Relaxed structures from a DFT study of Si on F's site in CaF2 (Fm-3m)

They can include metastable forms and reference structures, such as a clean host or a free molecule. Learned potentials proposed many of the starting structures, and made any amorphous part.

A periodic cell (Ca39F77Si, charge -1, atomic moments summing to 0.9 μB), relaxed in r2SCAN:
117
Lattice="-8.1575 5.4383 8.1575 -8.1575 -8.1575 5.4383 8.1575 5.4383 8.1575" pbc="T T T"
F -1.364 -1.361 1.361
Ca -2.709 0.02 2.711
F -3.95 -3.871 3.891
F -4.069 -1.292 4.058
F -1.326 -1.344 4.064
F -4.095 1.388 4.074
F -1.422 1.372 4.09
F 1.24 1.385 4.233
Ca -5.384 -5.066 5.051
Ca -2.656 -2.679 5.426
Ca -5.452 0.018 5.409
Ca 2.669 2.705 5.445
Ca 0.002 -0.007 5.456
Ca -2.743 2.74 5.459
F -4.02 -4.067 6.667
F -6.784 -3.927 6.667
F -4.081 -1.363 6.764
F -6.793 -1.308 6.773
F -1.355 -1.348 6.803
F 1.36 1.331 6.843
F -6.811 1.375 6.773
F -4.09 1.359 6.788
F -1.375 1.359 6.787
F -6.811 4.107 6.802
F -4.101 4.113 6.822
F -1.4 4.092 6.818
F 1.332 4.077 6.778
F 4.056 4.061 6.78
Ca -5.433 -2.768 8.112
Ca -8.139 -0.008 8.145
Ca -2.737 -0.026 8.14
Ca -5.476 2.676 8.14
Ca -0.003 2.709 8.125
Ca -8.19 -5.433 8.186
Ca -8.147 5.436 8.17
Ca -2.803 5.416 8.307
F -9.548 -4.063 9.54
F -6.828 -4.059 9.49
F -4.103 -4.149 9.473
F -9.501 -1.356 9.493
F -6.793 -1.395 9.491
F -4.082 -1.436 9.487
F -1.38 -1.387 9.504
F -4.069 1.24 9.512
F -6.795 1.29 9.52
F -1.36 1.321 9.484
F -9.493 1.366 9.504
F 1.367 1.376 9.483
F -4.104 3.786 9.505
F -1.303 3.997 9.472
F 1.345 4.121 9.465
F 4.095 4.118 9.469
F -6.801 3.933 9.55
F -2.956 5.618 10.655
Ca -2.732 -2.77 10.846
Ca -10.816 0.012 10.841
Ca -0.025 -0.005 10.82
Ca 2.709 2.841 10.769
Ca -0.117 5.478 10.84
Ca -8.176 -2.72 10.881
Ca -5.425 -0.052 10.857
Ca -8.144 2.705 10.878
Ca -2.649 2.674 10.873
Ca -5.132 5.019 11.166
F 1.29 1.535 12.063
F -9.511 -1.365 12.205
F -6.797 -1.371 12.218
F -4.065 -1.408 12.219
F -1.356 -1.39 12.214
F -12.175 -1.238 12.245
F -6.766 1.33 12.234
F -4.079 1.257 12.234
F -1.352 1.325 12.235
F -9.48 1.364 12.228
F -1.299 4.062 12.243
F 1.37 4.154 12.187
F 1.334 6.822 12.22
F -6.761 3.98 12.341
F -1.337 6.842 12.299
F -3.896 3.785 12.493
F -4.184 6.717 12.474
Ca -5.451 -2.702 13.569
Ca -8.154 0.009 13.568
Ca -2.704 -0.03 13.586
Ca -0.016 2.765 13.572
Ca -2.677 5.433 13.612
Ca -0.007 8.182 13.591
Ca -5.434 2.615 13.691
F -9.491 -1.255 14.839
F -6.802 -1.36 14.943
F -4.097 -1.361 14.949
F -9.511 1.379 14.941
F -1.373 9.507 14.947
F -1.386 -1.36 14.951
Si -14.156 -1.323 15.021
F -6.805 1.318 14.987
F -4.06 1.317 14.989
F -1.363 1.371 14.956
F -6.801 4.042 14.973
F -4.09 4.061 15.031
F -1.356 4.075 14.965
F -4.06 6.786 15.019
F -1.343 6.794 14.974
Ca -11.015 -0.191 16.309
Ca -5.453 -0.018 16.336
Ca -8.183 2.687 16.319
Ca -2.724 2.715 16.327
Ca -5.433 5.431 16.323
Ca -2.712 8.152 16.305
F -9.554 1.326 17.648
F -6.807 4.075 17.643
F -6.799 1.378 17.693
F -4.099 1.379 17.694
F -4.063 4.089 17.713
F -4.08 6.811 17.655
Ca -5.434 2.755 19.068
F -6.785 4.194 20.262

A periodic cell (Ca39F77Si, charge +1), relaxed in r2SCAN:
117
Lattice="-8.1575 5.4383 8.1575 -8.1575 -8.1575 5.4383 8.1575 5.4383 8.1575" pbc="T T T"
F -1.382 -1.376 1.35
Ca -2.707 0.004 2.715
F -4.055 -4.037 3.984
F -4.075 -1.349 4.058
F -1.348 -1.339 4.055
F -4.094 1.345 4.082
F -1.368 1.382 4.088
F 1.328 1.458 4.163
Ca -5.381 -5.319 5.3
Ca -2.694 -2.669 5.399
Ca -5.448 -0.047 5.427
Ca -0.024 0.002 5.476
Ca -2.744 2.709 5.452
Ca 2.678 2.852 5.508
F -6.9 -4.135 6.69
F -4.01 -4.004 6.681
F -9.371 -6.791 6.801
F -6.795 -1.426 6.797
F -4.085 -1.373 6.792
F -1.352 -1.354 6.8
F -6.814 1.307 6.77
F -4.081 1.32 6.777
F -1.374 1.357 6.807
F 1.358 1.383 6.8
F -6.808 4.047 6.779
F -4.092 4.067 6.797
F -1.369 4.073 6.803
F 1.337 4.119 6.837
F 4.073 4.1 6.844
Si -5.553 -6.247 8.06
Ca -5.443 2.614 8.069
Ca -8.303 -5.31 8.21
Ca -5.435 -2.837 8.156
Ca -8.145 -0.043 8.15
Ca -2.732 -0.039 8.157
Ca -0.007 2.716 8.161
F -6.875 3.926 9.433
F -3.994 3.935 9.433
F -9.532 -1.355 9.511
F -6.793 -1.379 9.509
F -4.081 -1.411 9.506
F -1.348 -1.362 9.524
F -9.536 1.336 9.488
F -6.8 1.319 9.515
F -4.08 1.314 9.513
F -1.337 1.32 9.511
F 1.361 1.355 9.498
F -1.354 4.067 9.519
F 1.35 4.09 9.514
F 4.088 4.088 9.512
F -3.962 -4.085 9.625
F -9.591 -4.038 9.554
F -6.908 -3.999 9.581
Ca -10.885 -0.005 10.845
Ca 2.719 2.75 10.825
Ca -8.189 -2.671 10.908
Ca -2.694 -2.699 10.898
Ca -5.435 -0.046 10.864
Ca 0.018 -0.017 10.88
Ca -8.238 2.63 10.869
Ca -2.638 2.612 10.867
Ca -5.431 4.689 10.875
Ca -0.017 5.44 10.867
F -4.402 6.477 11.934
F -12.236 -1.352 12.236
F -4.065 -1.374 12.246
F -9.535 -1.345 12.243
F -9.534 1.34 12.234
F -6.791 1.337 12.229
F -4.07 1.295 12.238
F -1.332 1.32 12.246
F 1.376 1.382 12.173
F -1.351 4.071 12.218
F 1.355 4.077 12.216
F -1.519 6.808 12.228
F 1.303 6.78 12.237
F -6.799 -1.354 12.25
F -1.336 -1.382 12.252
F -3.985 3.875 12.326
F -6.877 3.959 12.326
Ca -10.849 -2.733 13.573
Ca -5.434 -2.696 13.621
Ca -8.148 -0.003 13.597
Ca -2.707 -0.021 13.601
Ca -0.008 2.724 13.569
Ca -2.701 5.369 13.617
Ca -0.02 8.13 13.58
Ca -5.442 2.619 13.679
F -4.082 6.813 14.795
F -12.143 -1.29 14.934
F -9.477 1.403 14.931
F -1.366 4.058 14.949
F -1.366 6.76 14.945
F -1.362 9.487 14.941
F -6.787 -1.359 14.968
F -4.031 -1.358 14.97
F -9.503 -1.344 14.955
F -6.803 1.332 14.987
F -4.083 1.327 14.984
F -1.42 1.385 14.963
F -6.795 4.078 14.978
F -4.096 4.075 14.976
Ca -5.443 -0.024 16.347
Ca -10.807 0.125 16.266
Ca -8.134 2.731 16.332
Ca -2.76 2.731 16.335
Ca -5.449 5.448 16.298
Ca -2.728 8.144 16.284
Ca -0.027 10.803 16.287
F -4.086 6.801 17.598
F -6.791 1.349 17.685
F -9.466 1.375 17.669
F -4.102 1.355 17.692
F -6.787 4.077 17.722
F -4.103 4.084 17.683
Ca -5.444 2.704 19.052
F -6.793 4.079 20.532

A periodic cell (Ca39F77Si, charge +3), relaxed in r2SCAN:
117
Lattice="-8.1575 5.4383 8.1575 -8.1575 -8.1575 5.4383 8.1575 5.4383 8.1575" pbc="T T T"
Ca -2.704 -0.034 2.724
F 1.348 1.414 3.924
F -4.058 -4.121 4.052
F -4.057 -1.409 4.054
F -1.338 -1.384 4.058
F -4.068 1.321 4.08
F -1.356 1.34 4.071
Ca -5.366 -5.406 5.358
Ca -2.716 -2.73 5.44
Ca -5.437 -0.115 5.359
Ca -0.003 -0.023 5.421
Ca -2.675 2.626 5.401
Ca 2.699 2.787 5.487
F -6.864 1.224 6.738
F -4.021 1.296 6.74
F 1.339 1.373 6.716
F -9.36 -6.75 6.803
F -6.807 -4.371 6.796
F -4.092 -4.073 6.771
F -6.806 -1.473 6.803
F -4.088 -1.367 6.803
F -1.348 -1.37 6.777
F -1.344 1.342 6.788
F -1.557 4.085 6.831
F 1.288 4.092 6.821
F 4.058 4.089 6.81
F -6.803 4.174 7.07
F -4.547 4.122 7.277
Ca -5.457 -2.751 8.156
Ca -8.235 -0.12 8.179
Ca -2.652 -0.073 8.154
Ca -5.463 2.018 8.166
Ca -0.03 2.721 8.152
Ca 2.715 5.428 8.202
Ca -8.263 -5.321 8.267
Si -5.667 4.863 8.409
F -6.546 3.697 9.346
F -6.845 -4.063 9.546
F -4.115 -4.071 9.503
F -6.818 -1.415 9.535
F -1.361 -1.381 9.51
F -4.114 -1.346 9.506
F -9.532 1.35 9.521
F -1.38 1.376 9.511
F 1.338 1.373 9.475
F -9.391 4.094 9.486
F 1.329 4.068 9.521
F 4.123 4.073 9.518
F -4.288 4.248 9.527
F -9.578 -4.065 9.579
F -9.561 -1.392 9.555
F -6.872 1.167 9.595
F -4.024 1.309 9.603
F -1.455 4.09 9.555
Ca -2.798 -2.714 10.829
Ca -0.032 0.049 10.83
Ca 2.719 2.701 10.841
Ca -8.18 -2.702 10.915
Ca -10.87 0.008 10.858
Ca -8.198 2.629 10.932
Ca 0.015 5.414 10.907
Ca -5.454 -0.089 10.979
Ca -2.664 2.667 10.964
Ca -5.27 5.542 11.222
F -6.766 4.103 12.135
F -12.238 -1.473 12.24
F -1.504 -1.289 12.161
F 1.244 -1.339 12.208
F 1.382 1.339 12.222
F 1.362 4.026 12.226
F -1.369 6.765 12.24
F -6.826 -1.374 12.292
F -4.106 -1.382 12.281
F -9.505 -1.322 12.269
F -9.521 1.338 12.257
F -1.352 1.341 12.269
F -6.789 1.37 12.283
F -4.088 1.358 12.284
F -4.011 4.065 12.271
F -1.331 4.051 12.279
F 1.362 6.774 12.257
F -4.008 6.874 12.378
Ca -0.342 -2.624 13.412
Ca -0.07 8.081 13.546
Ca -8.122 0.027 13.649
Ca -2.769 0.035 13.636
Ca -5.438 2.697 13.645
Ca 0.011 2.661 13.607
Ca -10.722 -2.581 13.669
Ca -2.669 5.42 13.674
F -6.805 4.081 14.901
F -1.397 9.493 14.883
F -6.768 -1.366 14.996
F -4.015 -1.367 14.99
F -9.471 -1.321 15.009
F -9.52 1.373 14.962
F -6.783 1.358 15.032
F -4.099 1.353 15.047
F -1.396 1.373 14.999
F -1.372 4.024 14.982
F -4.091 4.078 14.964
F -4.087 6.808 14.973
F -1.353 6.78 14.99
F -12.232 -1.304 15.061
Ca -10.853 0.058 16.344
Ca -8.167 2.718 16.303
Ca -2.766 2.726 16.346
Ca -5.46 5.476 16.264
Ca -2.741 8.128 16.317
Ca -5.439 -0.028 16.365
F -6.833 4.12 17.621
F -9.523 1.362 17.678
F -4.113 4.109 17.659
F -4.091 6.789 17.67
F -6.825 1.357 17.799
F -4.109 1.351 17.886
Ca -5.503 2.854 18.883

A periodic cell (Ca39F77Si, charge -2, atomic moments summing to 0.4 μB), relaxed in r2SCAN:
117
Lattice="-8.1575 5.4383 8.1575 -8.1575 -8.1575 5.4383 8.1575 5.4383 8.1575" pbc="T T T"
Ca 0.094 0.09 0.14
F -1.349 -1.353 1.366
Ca -2.782 -0.045 2.677
F -4.047 -3.988 4.007
F -4.11 -1.354 4.047
F -1.344 -1.371 4.067
F -1.625 1.256 4.055
F -4.176 1.359 4.073
Ca -5.472 -5.253 5.243
F 0.182 2.423 5.159
Ca 2.475 2.751 5.222
Ca -2.69 -2.709 5.43
Ca -5.484 -0.008 5.396
Ca -0.026 0.093 5.408
Ca -2.739 2.697 5.48
F -6.723 -3.826 6.561
F -3.986 -4.099 6.708
F -4.095 -1.37 6.752
F -6.833 -1.269 6.78
F -1.37 -1.34 6.781
F 1.514 1.235 6.798
F -4.116 1.319 6.783
F -6.821 1.373 6.754
F 4.021 3.984 6.753
F -6.828 4.097 6.835
F -4.112 4.069 6.781
F -1.42 4.085 6.845
F 1.353 4.145 6.781
F -1.443 1.297 6.856
Si -6.201 -6.504 7.531
Ca 0.038 2.668 8.01
Ca -5.442 -2.748 8.078
Ca -5.484 2.637 8.102
Ca 2.694 5.415 8.123
Ca -2.753 -0.059 8.163
Ca -8.168 0.003 8.167
Ca -2.724 5.373 8.266
Ca -8.475 -5.347 8.357
F -6.933 -3.828 9.366
F -4.025 3.748 9.375
F -4.149 -4.081 9.488
F -4.096 -1.424 9.503
F -1.392 -1.414 9.516
F -9.543 -1.317 9.511
F -6.812 -1.305 9.51
F -4.088 1.234 9.52
F -6.814 1.332 9.519
F -1.359 1.291 9.501
F 1.334 1.337 9.456
F -9.524 1.375 9.533
F -6.746 3.935 9.546
F -1.263 3.96 9.462
F 1.352 4.072 9.467
F 4.063 4.062 9.464
F -9.744 -3.943 9.607
F -3.016 5.618 10.597
Ca -0.032 -0.038 10.841
Ca 2.675 2.749 10.808
Ca -0.12 5.458 10.836
Ca -2.752 -2.8 10.877
Ca -8.209 -2.723 10.885
Ca -10.873 0.004 10.896
Ca -5.451 -0.045 10.863
Ca -8.16 2.727 10.884
Ca -2.634 2.651 10.854
Ca -5.125 4.905 10.984
F 1.286 1.424 12.08
F -9.535 -1.37 12.224
F -4.089 -1.427 12.222
F -1.365 -1.384 12.24
F -6.819 -1.347 12.229
F -4.101 1.258 12.229
F -1.371 1.317 12.245
F -9.508 1.354 12.223
F -6.799 1.359 12.234
F -1.327 4.046 12.229
F 1.341 4.104 12.186
F 1.298 6.798 12.216
F -6.756 4.044 12.342
F -1.346 6.804 12.295
F -12.206 -1.332 12.358
F -3.922 3.785 12.458
F -4.107 6.76 12.631
Ca -8.174 0.009 13.581
Ca -2.74 -0.037 13.584
Ca -0.035 2.757 13.567
Ca -2.688 5.412 13.641
Ca -0.047 8.183 13.599
Ca -5.47 2.63 13.686
F -6.828 -1.388 14.935
F -4.146 -1.389 14.942
F -9.508 -1.258 14.855
F -9.497 1.392 14.918
F -1.478 -1.343 14.965
F -6.818 1.305 14.986
F -4.097 1.293 14.978
F -1.421 1.409 14.966
F -6.846 4.023 14.985
F -4.142 3.999 15.025
F -1.381 4.068 14.985
F -1.314 6.801 14.977
F -1.378 9.521 14.975
F -3.937 6.629 15.17
Ca -5.491 -0.038 16.331
Ca -8.215 2.681 16.31
Ca -2.795 2.743 16.333
Ca -5.428 5.396 16.349
Ca -2.727 8.139 16.297
Ca -11.118 -0.225 16.376
F -9.597 1.307 17.652
F -4.18 1.346 17.674
F -6.85 1.357 17.696
F -6.822 4.04 17.68
F -4.1 6.789 17.743
F -4.095 4.064 17.769
Ca -5.465 2.707 19.081
F -6.806 4.122 20.336

A periodic cell (Ca39F77Si, atomic moments summing to 0.5 μB), relaxed in r2SCAN:
117
Lattice="-8.1575 5.4383 8.1575 -8.1575 -8.1575 5.4383 8.1575 5.4383 8.1575" pbc="T T T"
F -1.344 -1.348 1.371
Ca -2.727 0.01 2.711
F -4.045 -3.997 3.971
F -4.082 -1.333 4.058
F -1.355 -1.343 4.064
F -4.117 1.364 4.078
F -1.459 1.397 4.083
F 1.139 1.438 4.106
Ca -5.421 -5.272 5.226
Ca 2.723 2.699 5.346
Ca -2.708 -2.688 5.418
Ca -5.453 -0.01 5.431
Ca -0.049 -0.004 5.458
Ca -2.771 2.72 5.456
F -4.05 -4.018 6.675
F -6.921 -3.926 6.661
F -4.095 -1.36 6.783
F -1.374 -1.368 6.804
F -6.809 -1.317 6.78
F -4.092 1.348 6.798
F 1.358 1.34 6.757
F -6.801 1.376 6.791
F -1.386 1.353 6.796
F -6.798 4.095 6.825
F -4.102 4.088 6.804
F -1.369 4.072 6.789
F 1.362 4.062 6.767
F 4.071 4.056 6.788
Si -5.839 -6.25 7.769
Ca -5.466 -2.815 8.129
Ca -5.442 2.674 8.129
Ca 0.009 2.712 8.118
Ca -8.383 -5.277 8.179
Ca -8.139 -0.007 8.162
Ca -2.749 -0.037 8.155
Ca -8.109 5.45 8.216
F -6.928 -4.006 9.535
F -6.806 -1.367 9.506
F -4.093 -1.39 9.506
F -1.373 -1.373 9.521
F -9.533 -1.337 9.513
F -6.795 1.336 9.528
F -4.079 1.323 9.517
F -1.342 1.317 9.49
F -9.517 1.371 9.509
F 1.355 1.362 9.472
F -6.775 3.98 9.544
F -3.977 3.969 9.49
F -1.338 4.052 9.496
F 1.352 4.087 9.483
F 4.092 4.097 9.491
F -9.634 -4.008 9.56
F -4.033 -4.049 9.564
Ca -10.878 0.017 10.837
Ca 2.718 2.768 10.806
Ca -8.178 -2.69 10.893
Ca -2.709 -2.727 10.893
Ca -5.447 -0.045 10.864
Ca -0.002 -0.019 10.857
Ca -2.641 2.615 10.863
Ca -8.189 2.678 10.885
Ca -0.018 5.454 10.858
Ca -5.285 4.859 11.024
F 1.342 1.425 12.121
F -6.816 -1.368 12.245
F -4.081 -1.399 12.234
F -12.238 -1.323 12.167
F -9.535 -1.348 12.233
F -6.807 1.324 12.248
F -4.091 1.263 12.232
F -1.345 1.324 12.233
F -9.524 1.355 12.24
F -1.349 4.086 12.195
F 1.363 4.102 12.198
F -1.362 6.801 12.243
F 1.334 6.797 12.241
F -1.344 -1.37 12.254
F -6.825 3.983 12.343
F -4.009 6.503 12.313
F -3.933 3.803 12.389
Ca -0.034 2.78 13.543
Ca -10.865 -2.731 13.555
Ca -5.448 -2.735 13.569
Ca -8.19 -0.012 13.614
Ca -2.735 -0.026 13.584
Ca -0.017 8.162 13.598
Ca -5.458 2.613 13.683
Ca -2.666 5.395 13.661
F -12.236 -1.328 14.782
F -6.811 -1.369 14.947
F -1.472 1.417 14.928
F -4.072 6.794 14.949
F -9.56 -1.378 14.959
F -4.086 -1.369 14.952
F -1.336 -1.332 14.957
F -9.542 1.346 14.963
F -6.838 1.321 14.991
F -4.111 1.318 14.988
F -6.826 4.05 14.986
F -4.114 4.066 14.985
F -1.351 4.067 14.982
F -1.345 6.795 14.971
F -1.339 9.527 14.979
Ca -10.969 -0.022 16.328
Ca -5.468 -0.026 16.336
Ca -8.191 2.695 16.331
Ca -2.781 2.748 16.331
Ca -5.456 5.451 16.296
Ca -2.721 8.166 16.294
F -4.084 6.81 17.638
F -9.533 1.342 17.681
F -6.819 1.36 17.693
F -4.133 1.364 17.687
F -6.814 4.073 17.689
F -4.109 4.096 17.668
Ca -5.462 2.727 19.04
F -6.8 4.112 20.431

A periodic cell (Ca39F77Si, charge +2, atomic moments summing to 0.5 μB), relaxed in r2SCAN:
117
Lattice="-8.1575 5.4383 8.1575 -8.1575 -8.1575 5.4383 8.1575 5.4383 8.1575" pbc="T T T"
F -1.377 -1.367 1.349
Ca -2.696 0.012 2.725
F -4.04 -4.007 3.995
F -4.06 -1.337 4.06
F -1.34 -1.331 4.064
F -4.067 1.361 4.084
F -1.325 1.407 4.09
F 1.396 1.453 4.06
Ca -5.384 -5.261 5.261
Ca -2.69 -2.664 5.413
Ca -5.433 -0.026 5.419
Ca -0.036 -0.007 5.495
Ca -2.735 2.718 5.465
Ca 2.681 2.857 5.594
F -6.871 -4.11 6.71
F -4.028 -4.063 6.737
F -9.302 -6.776 6.796
F -6.788 -1.394 6.795
F -4.079 -1.381 6.79
F -1.349 -1.35 6.807
F -6.801 1.324 6.772
F -4.074 1.329 6.785
F -1.367 1.361 6.813
F 1.356 1.389 6.77
F -6.808 4.053 6.784
F -4.087 4.084 6.811
F -1.354 4.079 6.802
F 1.343 4.138 6.846
F 4.076 4.118 6.833
Si -5.566 -6.311 8.049
Ca -5.443 -2.743 8.143
Ca -5.435 2.626 8.075
Ca -2.667 5.415 8.122
Ca -8.333 -5.25 8.202
Ca -8.132 -0.017 8.166
Ca -2.725 -0.031 8.162
Ca -0.006 2.726 8.17
F -3.979 3.944 9.446
F -4.038 -4.186 9.545
F -6.785 -1.368 9.515
F -4.082 -1.426 9.506
F -1.352 -1.359 9.528
F -9.517 -1.339 9.523
F -4.066 1.322 9.522
F -1.331 1.325 9.521
F -9.524 1.354 9.503
F -6.786 1.366 9.525
F 1.362 1.369 9.489
F -6.855 4.022 9.45
F -1.347 4.074 9.528
F 1.359 4.106 9.51
F 4.102 4.108 9.504
F -9.575 -4.009 9.567
F -6.844 -4.044 9.558
Ca 2.731 2.775 10.81
Ca -8.167 -2.66 10.911
Ca -2.715 -2.708 10.873
Ca -10.871 0.006 10.853
Ca -5.424 -0.018 10.875
Ca 0.019 -0.018 10.881
Ca -2.617 2.619 10.883
Ca -8.229 2.654 10.876
Ca -5.385 4.636 10.91
Ca 0 5.441 10.866
F -4.404 6.656 11.938
F -4.06 -1.357 12.239
F -1.352 -1.39 12.238
F -9.52 -1.342 12.244
F -6.786 -1.335 12.248
F -4.067 1.339 12.247
F -9.524 1.353 12.241
F -6.778 1.367 12.237
F 1.377 1.403 12.16
F -1.334 4.076 12.231
F 1.369 4.085 12.218
F -1.504 6.806 12.232
F 1.314 6.791 12.238
F -12.226 -1.328 12.285
F -1.314 1.323 12.254
F -6.858 3.99 12.341
F -3.959 3.937 12.36
Ca -5.424 -2.665 13.634
Ca -8.13 0.011 13.59
Ca -2.706 -0.002 13.591
Ca 0.002 2.744 13.575
Ca -0.007 8.136 13.583
Ca -5.431 2.632 13.709
Ca -2.651 5.373 13.664
F -4.075 6.814 14.806
F -9.529 -1.338 14.946
F -9.462 1.416 14.932
F -1.384 9.479 14.923
F -12.25 -1.32 15.011
F -6.787 -1.341 14.972
F -4 -1.341 14.973
F -6.795 1.346 15
F -4.073 1.34 14.999
F -1.426 1.411 14.963
F -6.786 4.095 14.996
F -4.087 4.096 14.999
F -1.343 4.069 14.974
F -1.349 6.774 14.962
Ca -0.072 10.779 16.241
Ca -10.717 0.128 16.265
Ca -8.12 2.75 16.348
Ca -5.445 5.453 16.328
Ca -2.725 8.146 16.3
Ca -5.432 -0.009 16.357
Ca -2.763 2.757 16.354
F -4.078 6.811 17.608
F -9.479 1.384 17.67
F -6.788 1.361 17.696
F -4.09 1.367 17.708
F -4.097 4.096 17.713
F -6.78 4.084 17.754
Ca -5.435 2.716 19.064
F -6.789 4.085 20.61

A periodic cell (Ca39F77Si, charge +5), relaxed in r2SCAN:
117
Lattice="-8.1575 5.4383 8.1575 -8.1575 -8.1575 5.4383 8.1575 5.4383 8.1575" pbc="T T T"
F -1.389 -1.392 1.321
Ca -2.785 -0.04 2.653
F 1.256 1.254 2.935
F -4.098 -1.373 4.019
F -1.336 -1.318 3.998
F -4.02 -4.015 4.057
F -4.099 1.331 4.051
F -1.385 1.315 4.13
Ca -5.432 -5.443 4.821
Ca -2.622 -2.605 5.284
Ca -5.456 -0.066 5.357
Ca -0.081 -0.074 5.508
Ca -2.789 2.66 5.475
Ca 2.861 2.886 5.654
F 1.386 1.42 6.492
F 1.354 4.172 6.595
F -6.91 -5.227 6.665
F -6.76 -1.704 6.776
F -4.028 -1.55 6.759
F -1.367 -1.371 6.786
F -6.788 1.189 6.768
F -4.097 1.232 6.765
F -1.356 1.353 6.792
F -6.819 3.982 6.776
F -4.107 4.003 6.79
F -1.361 4.059 6.755
F 4.115 4.172 6.862
F -4.678 -4.658 7.163
Si -5.783 -5.775 7.801
Ca -8.753 -5.424 8.149
Ca -5.457 2.603 8.072
Ca 0.001 2.723 8.089
Ca -2.672 5.321 8.062
Ca -8.144 -0.049 8.169
Ca -2.696 0.025 8.152
Ca -5.297 -2.48 8.283
F -6.424 -4.656 8.901
F 1.359 1.375 9.399
F -6.851 4.069 9.439
F 1.33 4.118 9.401
F -9.534 -1.34 9.523
F -1.367 -1.346 9.485
F -9.511 1.335 9.491
F -6.805 1.319 9.503
F -4.083 1.397 9.503
F -1.344 1.374 9.468
F -4.021 4.066 9.455
F -1.338 4.074 9.46
F 4.045 4.096 9.464
F -9.473 -3.997 9.578
F -4.021 -3.996 9.562
F -6.804 -1.51 9.556
F -4.047 -1.249 9.561
Ca 2.685 2.799 10.748
Ca -10.849 0.022 10.811
Ca -0.05 0.002 10.79
Ca -8.204 2.677 10.831
Ca -2.663 2.683 10.828
Ca -0.049 5.444 10.818
Ca -2.678 -2.634 10.915
Ca -5.454 0.079 10.923
Ca -5.43 4.843 10.883
Ca -8.27 -2.573 10.983
F -4.672 7.203 11.644
F -12.181 -1.446 12.211
F -6.848 -1.272 12.25
F -4.111 -1.307 12.211
F -1.355 -1.34 12.223
F -1.37 1.348 12.181
F -9.518 1.376 12.199
F -6.816 1.428 12.245
F 1.312 1.413 12.153
F -4.099 1.451 12.228
F -1.381 4.102 12.193
F 1.318 4.078 12.157
F 1.288 6.757 12.21
F -9.565 -1.314 12.289
F -6.846 4.088 12.316
F -4.011 4.141 12.325
F -1.545 6.797 12.291
Ca -0.087 2.773 13.45
Ca -2.784 0.031 13.518
Ca -5.472 -2.617 13.595
Ca -8.202 0.064 13.591
Ca 0.023 8.086 13.605
Ca -5.456 2.686 13.691
Ca -2.606 5.33 13.724
F -13.358 -1.467 14.846
F -4.029 6.811 14.784
F -1.349 -1.422 14.872
F -6.921 -1.32 14.942
F -4.091 -1.33 14.934
F -9.704 1.414 14.927
F -1.384 1.422 14.874
F -1.404 9.453 14.887
F -9.852 -1.345 14.994
F -6.877 1.377 14.97
F -4.083 1.357 14.973
F -1.3 4.029 14.978
F -6.803 4.119 14.99
F -4.069 4.087 14.996
F -1.324 6.749 14.991
Ca -0.117 10.737 16.18
Ca -5.472 -0.02 16.309
Ca -8.126 2.76 16.343
Ca -2.778 2.76 16.346
Ca -5.435 5.429 16.303
Ca -2.702 8.137 16.316
Ca -10.656 0.15 16.451
F -4.097 6.801 17.631
F -6.793 1.325 17.66
F -4.04 1.32 17.665
F -9.432 1.413 17.717
F -6.78 4.088 17.708
F -4.107 4.086 17.7
Ca -5.449 2.614 18.98
F -6.855 3.979 20.406
